Relaxed structures: Sc3CAs

Films of Sc3CAs with (100) faces were cut to different thicknesses. Each has the bulk's composition, and bare surfaces. Indices refer to the conventional cell of the ordered crystal (Cmcm). The in-plane lattice was held at the bulk's, and all atoms relaxed.

The (100) surface of Sc3CAs (Cmcm), 3.5 Å film, relaxed in r2SCAN:
20
Lattice="8.6558 0 0 0 11.2243 0 0 0 14.7628" pbc="T T F"
Sc 0 1.625 6.186
Sc 4.328 1.625 6.186
Sc 0 9.599 6.186
Sc 4.328 9.599 6.186
Sc 2.164 5.612 6.926
Sc 6.492 5.612 6.926
C 0 0 7.396
C 4.328 0 7.396
As 2.164 2.806 7.382
As 6.492 2.806 7.381
C 0 5.612 7.367
C 4.328 5.612 7.367
As 2.164 8.418 7.381
As 6.492 8.418 7.382
Sc 2.164 0 7.837
Sc 6.492 0 7.837
Sc 0 3.987 8.577
Sc 4.328 3.987 8.577
Sc 0 7.238 8.577
Sc 4.328 7.238 8.577

The (100) surface of Sc3CAs (Cmcm), 3.5 Å film, relaxed in PBEsol:
20
Lattice="8.6144 0 0 0 11.0415 0 0 0 14.7628" pbc="T T F"
Sc 0 1.645 6.206
Sc 4.307 1.645 6.206
Sc 0 9.397 6.206
Sc 4.308 9.397 6.206
Sc 2.154 5.521 6.908
Sc 6.461 5.521 6.908
C 0 0 7.386
C 4.307 0 7.386
As 2.154 2.76 7.382
As 6.461 2.76 7.381
C 0 5.521 7.377
C 4.307 5.521 7.377
As 2.154 8.281 7.381
As 6.461 8.281 7.382
Sc 2.154 0 7.855
Sc 6.461 0 7.855
Sc 0 3.876 8.557
Sc 4.308 3.876 8.557
Sc 0 7.166 8.557
Sc 4.307 7.166 8.557

The (100) surface of Sc3CAs (Cmcm), 5.3 Å film, relaxed in r2SCAN:
30
Lattice="8.6558 0 0 0 11.2243 0 0 0 16.5257" pbc="T T F"
Sc 6.492 5.445 6.133
Sc 2.164 5.779 6.133
As 6.492 2.789 6.456
As 2.164 8.435 6.456
Sc 0.323 1.516 6.654
Sc 4.004 1.516 6.654
C 0 5.612 6.684
C 4.328 5.612 6.684
Sc 4.651 9.708 6.654
Sc 8.332 9.708 6.654
C 0 0 8.263
C 4.328 0 8.263
Sc 6.492 0.698 8.263
As 2.164 2.752 8.263
Sc 4.573 4.144 8.263
Sc 8.411 4.144 8.263
Sc 0.245 7.08 8.263
Sc 4.083 7.08 8.263
As 6.492 8.472 8.263
Sc 2.164 10.527 8.263
C 0 5.612 9.842
C 4.328 5.612 9.842
Sc 0.323 1.516 9.872
Sc 4.004 1.516 9.872
Sc 4.651 9.708 9.872
Sc 8.332 9.708 9.872
As 6.492 2.789 10.07
As 2.164 8.435 10.07
Sc 6.492 5.445 10.393
Sc 2.164 5.779 10.393

The (100) surface of Sc3CAs (Cmcm), 5.3 Å film, relaxed in PBEsol:
30
Lattice="8.6144 0 0 0 11.0415 0 0 0 16.5257" pbc="T T F"
Sc 6.461 5.418 6.19
Sc 2.154 5.624 6.19
As 6.461 2.746 6.473
As 2.154 8.296 6.473
Sc 0.324 1.501 6.663
Sc 3.983 1.501 6.663
C 0 5.521 6.701
C 4.307 5.521 6.701
Sc 4.631 9.54 6.663
Sc 8.29 9.54 6.663
C 0 0 8.263
C 4.307 0 8.263
Sc 6.461 0.68 8.263
As 2.154 2.736 8.263
Sc 4.579 4.061 8.263
Sc 8.343 4.061 8.263
Sc 0.271 6.981 8.263
Sc 4.036 6.981 8.263
As 6.461 8.306 8.263
Sc 2.154 10.361 8.263
C 0 5.521 9.825
C 4.307 5.521 9.825
Sc 0.324 1.501 9.862
Sc 3.983 1.501 9.862
Sc 4.631 9.54 9.862
Sc 8.29 9.54 9.862
As 6.461 2.746 10.053
As 2.154 8.296 10.053
Sc 6.461 5.418 10.335
Sc 2.154 5.624 10.335

The (100) surface of Sc3CAs (Cmcm), 7.1 Å film, relaxed in r2SCAN:
40
Lattice="8.6558 0 0 0 11.2243 0 0 0 18.2885" pbc="T T F"
As 6.492 2.885 6.544
Sc 2.164 5.501 6.458
Sc 6.492 5.723 6.458
As 2.164 8.339 6.544
Sc 0.309 1.54 6.585
Sc 4.019 1.54 6.585
Sc 4.637 9.685 6.585
Sc 8.347 9.685 6.585
C 0 5.612 6.929
C 4.328 5.612 6.929
As 2.164 2.939 7.985
As 6.492 8.285 7.985
C 0 0 8.071
C 4.328 0 8.071
Sc 6.492 0.694 8.21
Sc 2.164 10.53 8.21
Sc 4.724 4.125 8.382
Sc 8.26 4.125 8.382
Sc 0.396 7.099 8.382
Sc 3.932 7.099 8.382
Sc 0.396 1.487 9.906
Sc 3.932 1.487 9.906
Sc 4.724 9.737 9.906
Sc 8.26 9.737 9.906
Sc 2.164 4.918 10.078
Sc 6.492 6.306 10.078
C 0 5.612 10.218
C 4.328 5.612 10.218
As 6.492 2.673 10.304
As 2.164 8.551 10.304
C 0 0 11.36
C 4.328 0 11.36
As 2.164 2.727 11.744
Sc 4.637 4.072 11.703
Sc 8.347 4.072 11.703
Sc 0.309 7.152 11.703
Sc 4.019 7.152 11.703
As 6.492 8.497 11.744
Sc 6.492 0.111 11.83
Sc 2.164 11.113 11.83

The (100) surface of Sc3CAs (Cmcm), 7.1 Å film, relaxed in PBEsol:
40
Lattice="8.6144 0 0 0 11.0415 0 0 0 18.2885" pbc="T T F"
Sc 2.154 5.403 6.483
Sc 6.461 5.638 6.483
Sc 0.3 1.535 6.608
Sc 4.007 1.535 6.608
As 6.461 2.828 6.567
As 2.154 8.213 6.567
Sc 4.607 9.506 6.608
Sc 8.314 9.506 6.608
C 0 5.521 6.941
C 4.307 5.521 6.941
As 2.154 2.882 8.014
As 6.461 8.16 8.014
C 0 0 8.08
C 4.307 0 8.08
Sc 6.461 0.666 8.242
Sc 2.154 10.375 8.242
Sc 4.704 4.045 8.398
Sc 8.218 4.045 8.398
Sc 0.397 6.996 8.398
Sc 3.91 6.996 8.398
Sc 0.397 1.476 9.89
Sc 3.91 1.476 9.89
Sc 4.704 9.566 9.89
Sc 8.218 9.566 9.89
Sc 2.154 4.855 10.047
Sc 6.461 6.187 10.047
C 0 5.521 10.208
C 4.307 5.521 10.208
As 6.461 2.639 10.274
As 2.154 8.403 10.274
C 0 0 11.347
C 4.307 0 11.347
As 2.154 2.692 11.722
Sc 4.607 3.985 11.68
Sc 8.314 3.985 11.68
Sc 0.3 7.056 11.68
Sc 4.007 7.056 11.68
As 6.461 8.349 11.722
Sc 6.461 0.118 11.805
Sc 2.154 10.924 11.805
